Relaxed structures: MgBi2O6

In MgBi2O6, one Bi atom in 8 was replaced by Ni, Nb or Ta. All runs used one cell of 36 atoms, in which the atoms and the lattice relaxed.

Ni substituting for Bi in MgBi2O6 (P42/mnm), 1 in 8, spin-polarized, relaxed in r2SCAN:
36
Lattice="-4.8017 4.8017 0 -4.7923 -4.7923 0 4.797 -0.0047 9.638" pbc="T T T"
O -3.342 -3.342 0.023
O -1.45 -1.45 0.023
O -6.25 -1.449 0.04
O -3.344 1.458 0.04
Mg 0 0 0.107
O -3.874 -0.918 1.597
O -5.72 0.928 1.597
Bi -2.396 -2.396 1.664
Bi -2.401 2.401 1.675
O -0.875 0.875 1.761
O -3.927 3.927 1.761
O -3.417 -3.417 3.245
O -1.375 -1.375 3.245
Bi -4.797 0.005 3.218
Ni 0 0 3.194
O -6.258 -1.456 3.263
O -3.336 1.466 3.263
O 0.887 -0.887 4.577
O -0.887 0.887 4.577
Mg -2.396 -2.396 4.81
O -3.843 -0.949 4.824
O -5.751 0.959 4.824
Mg -2.401 2.401 4.788
Bi 0 0 6.299
O -1.477 -1.477 6.398
Bi -4.797 0.005 6.443
O -3.317 1.484 6.379
O 1.477 1.477 6.398
O -1.484 3.317 6.379
Bi -2.396 -2.396 8.04
O 0.92 -0.92 7.978
O -0.92 0.92 7.978
Bi -2.401 2.401 8.038
O -0.917 -3.875 8.08
O -3.875 -0.917 8.08
Mg 0 0 9.602

Ni substituting for Bi in MgBi2O6 (P42/mnm), 1 in 8, spin-polarized, relaxed in r2SCAN+rVV10:
36
Lattice="-4.7815 4.7815 0 -4.7731 -4.7731 0 4.7773 -0.0042 9.6248" pbc="T T T"
O -3.332 -3.332 0.024
O -6.222 -1.441 0.04
O -1.442 -1.442 0.024
O -3.332 1.449 0.04
Mg 0 0 0.107
O -3.859 -0.915 1.592
O -5.696 0.923 1.592
Bi -2.387 -2.387 1.663
Bi -2.391 2.391 1.672
O -0.872 0.872 1.757
O -3.91 3.91 1.757
O -3.405 -3.405 3.243
O -1.368 -1.368 3.243
Bi -4.777 0.004 3.215
Ni 0 0 3.188
O -6.232 -1.451 3.261
O -3.322 1.459 3.261
O 0.887 -0.887 4.569
O -0.887 0.887 4.569
Mg -2.387 -2.387 4.801
O -3.825 -0.949 4.817
O -5.73 0.957 4.817
Mg -2.391 2.391 4.782
Bi 0 0 6.287
O -1.472 -1.472 6.387
Bi -4.777 0.004 6.433
O -3.303 1.478 6.369
O 1.472 1.472 6.387
O -1.478 3.303 6.369
Bi -2.387 -2.387 8.031
O 0.915 -0.915 7.968
O -0.915 0.915 7.968
Bi -2.391 2.391 8.029
O -0.913 -3.86 8.072
O -3.86 -0.913 8.072
Mg 0 0 9.588

Nb substituting for Bi in MgBi2O6 (P42/mnm), 1 in 8, relaxed in r2SCAN:
36
Lattice="-4.8399 4.8399 0 -4.8269 -4.8269 0 4.8334 -0.0065 9.6808" pbc="T T T"
O -3.368 -3.368 0.022
O -6.298 -1.459 0.01
O -1.459 -1.459 0.022
Mg 0 0 0.045
O -3.368 1.472 0.01
O -3.9 -0.927 1.601
O -5.767 0.94 1.601
Bi -2.42 2.42 1.63
Bi -2.413 -2.413 1.653
O -0.924 0.924 1.73
O -3.916 3.916 1.73
O -3.393 -3.393 3.221
O -6.313 -1.473 3.241
O -1.433 -1.433 3.221
Bi -4.833 0.007 3.22
Nb 0 0 3.187
O -3.354 1.486 3.241
O 0.915 -0.915 4.743
O -0.915 0.915 4.743
Mg -2.413 -2.413 4.805
O -3.879 -0.948 4.837
O -5.788 0.961 4.837
Mg -2.42 2.42 4.833
O -1.485 -1.485 6.423
Bi 0 0 6.409
O -3.35 1.49 6.437
O 1.485 1.485 6.423
O -1.49 3.35 6.437
Bi -4.833 0.007 6.464
O -0.926 -3.901 8.098
Bi -2.413 -2.413 8.057
O -3.901 -0.926 8.098
O 0.932 -0.932 8.059
O -0.932 0.932 8.059
Bi -2.42 2.42 8.074
Mg 0 0 9.668

Nb substituting for Bi in MgBi2O6 (P42/mnm), 1 in 8, relaxed in PBEsol:
36
Lattice="-4.8491 4.8491 0 -4.8334 -4.8334 0 4.8412 -0.0079 9.7131" pbc="T T T"
O -3.375 -3.375 0.025
O -6.306 -1.456 0.011
O -1.458 -1.458 0.025
O -3.377 1.472 0.011
Mg 0 0 0.051
O -3.909 -0.925 1.601
O -5.774 0.94 1.601
Bi -2.425 2.425 1.634
Bi -2.417 -2.417 1.662
O -0.922 0.922 1.745
O -3.927 3.927 1.745
O -3.401 -3.401 3.238
O -1.433 -1.433 3.238
Bi -4.841 0.008 3.232
Nb 0 0 3.195
O -6.326 -1.477 3.257
O -3.356 1.493 3.257
O 0.916 -0.916 4.746
O -0.916 0.916 4.746
Mg -2.417 -2.417 4.815
Mg -2.425 2.425 4.848
O -3.883 -0.951 4.853
O -5.8 0.966 4.853
O -1.491 -1.491 6.435
Bi 0 0 6.425
O 1.491 1.491 6.435
Bi -4.841 0.008 6.486
O -3.352 1.497 6.453
O -1.497 3.352 6.453
O -0.924 -3.91 8.133
Bi -2.417 -2.417 8.083
O -3.91 -0.924 8.133
O 0.931 -0.931 8.089
O -0.931 0.931 8.089
Bi -2.425 2.425 8.104
Mg 0 0 9.699

Nb substituting for Bi in MgBi2O6 (P42/mnm), 1 in 8, relaxed in r2SCAN+rVV10:
36
Lattice="-4.8198 4.8198 0 -4.8079 -4.8079 0 4.8138 -0.006 9.6689" pbc="T T T"
O -3.357 -3.357 0.022
O -6.27 -1.45 0.01
O -1.451 -1.451 0.022
Mg 0 0 0.046
O -3.358 1.462 0.01
Bi -2.404 -2.404 1.65
O -3.884 -0.923 1.597
O -5.743 0.935 1.597
Bi -2.41 2.41 1.626
O -0.92 0.92 1.723
O -3.9 3.9 1.723
O -3.379 -3.379 3.22
O -6.288 -1.468 3.239
O -1.429 -1.429 3.22
Bi -4.814 0.006 3.218
Nb 0 0 3.187
O -3.34 1.48 3.239
O 0.915 -0.915 4.738
O -0.915 0.915 4.738
Mg -2.404 -2.404 4.798
O -3.86 -0.948 4.831
O -5.767 0.96 4.831
Mg -2.41 2.41 4.827
O -1.48 -1.48 6.412
Bi 0 0 6.401
O -3.335 1.484 6.428
O 1.48 1.48 6.412
O -1.484 3.335 6.428
Bi -4.814 0.006 6.455
Bi -2.404 -2.404 8.049
O -0.923 -3.885 8.09
O -3.885 -0.923 8.09
O 0.928 -0.928 8.052
O -0.928 0.928 8.052
Bi -2.41 2.41 8.066
Mg 0 0 9.657

Ta substituting for Bi in MgBi2O6 (P42/mnm), 1 in 8, relaxed in r2SCAN:
36
Lattice="-4.8375 4.8375 0 -4.8242 -4.8242 0 4.8309 -0.0067 9.6829" pbc="T T T"
O -3.366 -3.366 0.022
O -6.295 -1.457 0.011
O -1.459 -1.459 0.022
Mg 0 0 0.047
O -3.367 1.471 0.011
O -3.897 -0.927 1.602
O -5.765 0.94 1.602
Bi -2.419 2.419 1.631
Bi -2.412 -2.412 1.653
O -0.923 0.923 1.73
O -3.914 3.914 1.73
O -3.394 -3.394 3.222
O -6.31 -1.472 3.242
O -1.43 -1.43 3.222
Bi -4.831 0.007 3.222
Ta 0 0 3.192
O -3.352 1.485 3.242
O 0.916 -0.916 4.74
O -0.916 0.916 4.74
Mg -2.412 -2.412 4.806
O -3.877 -0.948 4.838
O -5.785 0.961 4.838
Mg -2.419 2.419 4.834
O -1.485 -1.485 6.424
Bi 0 0 6.409
O -3.348 1.49 6.439
O 1.485 1.485 6.424
O -1.49 3.348 6.439
Bi -4.831 0.007 6.466
O -0.926 -3.898 8.1
Bi -2.412 -2.412 8.059
O -3.898 -0.926 8.1
O 0.931 -0.931 8.06
O -0.931 0.931 8.06
Bi -2.419 2.419 8.076
Mg 0 0 9.67

Ta substituting for Bi in MgBi2O6 (P42/mnm), 1 in 8, relaxed in PBEsol:
36
Lattice="-4.8469 4.8469 0 -4.8313 -4.8313 0 4.8391 -0.0078 9.7185" pbc="T T T"
O -3.373 -3.373 0.024
O -6.302 -1.456 0.011
O -1.458 -1.458 0.024
O -3.376 1.471 0.011
Mg 0 0 0.052
O -3.907 -0.925 1.603
O -5.772 0.94 1.603
Bi -2.423 2.423 1.635
Bi -2.416 -2.416 1.662
O -0.922 0.922 1.743
O -3.925 3.925 1.743
O -3.401 -3.401 3.24
O -1.43 -1.43 3.24
Bi -4.839 0.008 3.236
Ta 0 0 3.202
O -6.323 -1.476 3.259
O -3.355 1.492 3.259
O 0.918 -0.918 4.747
O -0.918 0.918 4.747
Mg -2.416 -2.416 4.818
O -3.881 -0.951 4.857
O -5.798 0.966 4.857
Mg -2.423 2.423 4.852
O -1.49 -1.49 6.438
Bi 0 0 6.428
O 1.49 1.49 6.438
Bi -4.839 0.008 6.49
O -3.351 1.496 6.457
O -1.496 3.351 6.457
O -0.923 -3.908 8.137
Bi -2.416 -2.416 8.089
O -3.908 -0.923 8.137
O 0.93 -0.93 8.093
O -0.93 0.93 8.093
Bi -2.423 2.423 8.108
Mg 0 0 9.705

Ta substituting for Bi in MgBi2O6 (P42/mnm), 1 in 8, relaxed in r2SCAN+rVV10:
36
Lattice="-4.8175 4.8175 0 -4.8054 -4.8054 0 4.8114 -0.0061 9.6706" pbc="T T T"
O -3.355 -3.355 0.022
O -1.45 -1.45 0.022
O -6.267 -1.449 0.01
Mg 0 0 0.048
O -3.356 1.461 0.01
O -3.882 -0.923 1.598
O -5.741 0.935 1.598
Bi -2.409 2.409 1.627
Bi -2.403 -2.403 1.65
O -0.919 0.919 1.723
O -3.898 3.898 1.723
O -3.38 -3.38 3.221
O -6.285 -1.467 3.24
O -1.425 -1.425 3.221
Bi -4.811 0.006 3.22
Ta 0 0 3.191
O -3.338 1.479 3.24
O 0.917 -0.917 4.735
O -0.917 0.917 4.735
Mg -2.403 -2.403 4.798
O -3.858 -0.947 4.832
O -5.765 0.96 4.832
Mg -2.409 2.409 4.828
O -1.479 -1.479 6.413
Bi 0 0 6.4
O -3.334 1.484 6.429
O 1.479 1.479 6.413
O -1.484 3.334 6.429
Bi -4.811 0.006 6.456
O -0.922 -3.883 8.092
Bi -2.403 -2.403 8.051
O -3.883 -0.922 8.092
O 0.927 -0.927 8.052
O -0.927 0.927 8.052
Bi -2.409 2.409 8.068
Mg 0 0 9.658
